Relaxed structures: LaVO4

The amount of H in LaVO4 was varied, by putting it in place of one O atom in cells of 48 and 12 atoms. In each cell the atoms and the lattice relaxed.

LaVO4 (I41/amd), relaxed in PBEsol+U (VASP):
{"group": "I4_1/amd", "origin": 2, "cell": {"a": 7.435, "c": 6.52}, "sites": [["La", "4b", 0, 0.25, 0.375], ["O", "16h", 0, 0.0716, 0.7056], ["V", "4a", 0, 0.25, 0.875]]}

H substituting for O in LaVO4 (I41/amd), 3.12% H, spin-polarized, relaxed in HSE06 (our DFT code):
48
Lattice="0 -7.4554 -6.5115 -7.445 -0.0199 6.5342 0 7.4952 -6.5568" pbc="T T T"
O -0.001 1.318 -10.88
O -1.316 0 -8.718
La -3.723 -0.037 -8.186
V -0.036 3.729 -8.166
O -3.723 -2.385 -7.642
H -3.723 2.564 -7.556
O -0.029 2.417 -7.08
O -0.052 5.049 -7.093
La -0.003 7.471 -6.556
O -5.027 0.07 -6.024
O -2.419 0.07 -6.024
O -2.413 -3.704 -5.477
O -5.044 3.761 -5.356
O -2.401 3.761 -5.356
V -3.723 0.048 -4.93
La -0.05 3.726 -4.901
O -7.428 -1.318 -4.346
O -0.017 -1.318 -4.346
O -3.723 -1.288 -3.886
O -3.723 6.209 -3.853
O -3.723 1.316 -3.809
O -3.723 -6.127 -3.736
La -3.723 -3.666 -3.346
V -7.444 -0.01 -3.266
V -0.001 -0.01 -3.266
La -3.723 3.734 -3.299
O -6.108 -3.787 -2.71
O -1.337 -3.787 -2.71
O -6.156 3.726 -2.685
O -1.289 3.726 -2.685
O -6.134 -0.006 -2.18
O -1.311 -0.006 -2.18
V -7.409 -3.766 -1.609
La -3.723 0.002 -1.648
O -3.723 -2.419 -1.214
O -3.723 2.425 -1.098
O -7.416 -5.078 -0.524
O -7.393 -2.446 -0.537
La -7.442 -0.024 0
V -3.723 3.75 -0.044
V -3.723 -3.571 0.057
O -5.028 0.025 0.562
O -2.417 0.025 0.562
O -5.032 3.751 1.035
V -3.723 0.04 1.647
La -7.395 -3.769 1.655
O -7.444 1.278 2.189
O -6.129 -0.04 4.35

H substituting for O in LaVO4 (I41/amd), 3.12% H, spin-polarized, relaxed in PBEsol (our DFT code):
48
Lattice="0 -7.4124 -6.4827 -7.412 -0.0211 6.5067 0 7.4545 -6.5306" pbc="T T T"
O 0.001 1.334 -10.849
V 0 0.018 -9.758
O -1.324 0.009 -8.664
La -3.706 -0.027 -8.144
V -0.029 3.714 -8.138
O -3.706 -2.358 -7.622
H -3.706 2.513 -7.539
O -0.042 5.038 -7.052
O -0.013 2.397 -7.04
La -0.004 7.435 -6.529
O -5.016 0.066 -6.004
O -2.396 0.066 -6.004
O -2.39 -3.683 -5.436
O -2.386 3.729 -5.363
V -3.706 0.044 -4.899
La -0.025 3.712 -4.884
O -7.399 -1.32 -4.342
O -0.013 -1.32 -4.342
O -0.001 1.313 -4.342
O -3.706 -1.296 -3.834
O -3.706 1.329 -3.778
O -3.706 6.152 -3.824
O -3.706 -6.081 -3.694
La -3.706 -3.652 -3.331
V 0 -0.004 -3.251
La -3.706 3.719 -3.276
O -6.067 -3.762 -2.711
O -1.345 -3.762 -2.71
O -6.112 3.714 -2.705
O -1.3 3.714 -2.705
O -6.093 -0.003 -2.156
O -1.319 -0.003 -2.156
V -7.383 -3.741 -1.607
La -3.706 0.007 -1.632
O -3.706 -2.412 -1.181
O -3.706 2.402 -1.114
O -7.399 -5.058 -0.509
O -7.37 -2.416 -0.522
La -7.408 -0.019 0.002
V -3.706 3.73 -0.045
V -3.706 -3.594 0.053
O -5.018 0.026 0.546
O -2.394 0.026 0.546
O -5.022 3.729 1.047
O -5.026 -3.726 1.168
La -7.387 -3.742 1.646
V -3.706 0.038 1.644
O -6.088 -0.033 4.349

H substituting for O in LaVO4 (I41/amd), 3.12% H, spin-polarized, relaxed in r2SCAN (our DFT code):
48
Lattice="0 -7.4514 -6.5393 -7.4468 -0.0221 6.5646 0 7.4956 -6.5899" pbc="T T T"
O -0.002 1.328 -10.932
V 0 0.011 -9.845
O -1.326 0.001 -8.755
La -3.723 -0.014 -8.218
V -0.034 3.727 -8.208
O -3.723 -2.364 -7.675
H -3.723 2.552 -7.601
O -0.021 2.406 -7.115
O -0.053 5.056 -7.128
La -0.004 7.467 -6.588
O -5.037 0.076 -6.048
O -2.41 0.076 -6.048
O -2.404 -3.696 -5.499
O -5.05 3.755 -5.392
O -2.397 3.755 -5.392
V -3.723 0.052 -4.947
La -0.045 3.724 -4.928
O -7.429 -1.329 -4.368
O -0.018 -1.329 -4.368
O -3.723 -1.292 -3.894
O -3.723 6.203 -3.867
O -3.723 1.331 -3.822
O -3.723 -6.11 -3.749
La -3.723 -3.662 -3.359
V 0 -0.011 -3.28
La -3.723 3.744 -3.316
O -6.102 -3.792 -2.725
O -1.345 -3.792 -2.725
O -6.146 3.728 -2.705
O -1.301 3.728 -2.705
O -6.127 -0.007 -2.188
O -1.32 -0.007 -2.188
La -3.723 0.008 -1.651
V -7.413 -3.768 -1.618
O -3.723 -2.414 -1.211
O -3.723 2.424 -1.108
O -7.426 -5.09 -0.525
O -7.394 -2.439 -0.538
V -3.723 -3.586 0.05
La -7.443 -0.028 0.001
V -3.723 3.757 -0.046
O -5.038 0.027 0.564
O -2.408 0.027 0.564
O -5.043 3.756 1.04
La -7.402 -3.772 1.662
V -3.723 0.041 1.657
O -7.445 1.284 2.197
O -6.121 -0.043 4.374

H substituting for O in LaVO4 (I41/amd), 12.5% H, spin-polarized, relaxed in HSE06 (our DFT code):
12
Lattice="-3.6926 3.7017 3.2399 3.6926 -3.8062 3.3592 3.6926 3.8062 -3.3592" pbc="T T T"
H 3.693 2.542 -1.075
O 2.392 -0.028 0.571
O 4.993 -0.028 0.571
O 2.368 3.73 1.097
La 0 3.621 1.581
V 3.693 -0.031 1.664
O 0 1.255 2.039
O 3.693 -1.374 2.704
O 3.693 1.242 2.805
La 3.693 3.692 3.131
V 0 0.105 3.313
O 1.325 -0.076 4.457

H substituting for O in LaVO4 (I41/amd), 12.5% H, spin-polarized, relaxed in PBEsol (our DFT code):
12
Lattice="-3.6791 3.6608 3.2082 3.6791 -3.7836 3.3485 3.6791 3.7836 -3.3485" pbc="T T T"
H 3.679 2.503 -1.107
O 2.371 -0.019 0.552
O 4.987 -0.019 0.552
O 2.353 3.68 1.069
La 0 3.612 1.573
V 3.679 -0.033 1.658
O 0 1.252 2.035
O 3.679 -1.387 2.708
O 3.679 1.241 2.819
La 3.679 3.658 3.108
V 0 0.075 3.286
O 1.326 -0.104 4.417

H substituting for O in LaVO4 (I41/amd), 12.5% H, spin-polarized, relaxed in r2SCAN (our DFT code):
12
Lattice="-3.6958 3.6902 3.2467 3.6958 -3.8035 3.3767 3.6958 3.8035 -3.3767" pbc="T T T"
H 3.696 2.524 -1.091
O 2.386 -0.025 0.571
O 5.006 -0.025 0.571
O 2.365 3.714 1.09
La 0 3.631 1.587
V 3.696 -0.033 1.672
O 0 1.257 2.055
O 3.696 -1.384 2.721
O 3.696 1.247 2.822
La 3.696 3.686 3.139
V 0 0.087 3.319
O 1.331 -0.089 4.466

H substituting for O in LaVO4 (I41/amd), 12.5% H, spin-polarized, relaxed in PBEsol+U (VASP):
12
Lattice="-3.6784 3.6586 3.2199 3.6784 -3.8035 3.3861 3.6784 3.8035 -3.3861" pbc="T T T"
H 3.678 2.527 -1.121
O 2.364 -0.035 0.554
O 4.993 -0.035 0.554
O 2.341 3.686 1.088
La 0 3.602 1.569
V 3.678 -0.044 1.673
O 0 1.258 2.001
O 3.678 -1.408 2.728
O 3.678 1.233 2.851
La 3.678 3.65 3.109
V 0 0.1 3.31
O 1.337 -0.118 4.474
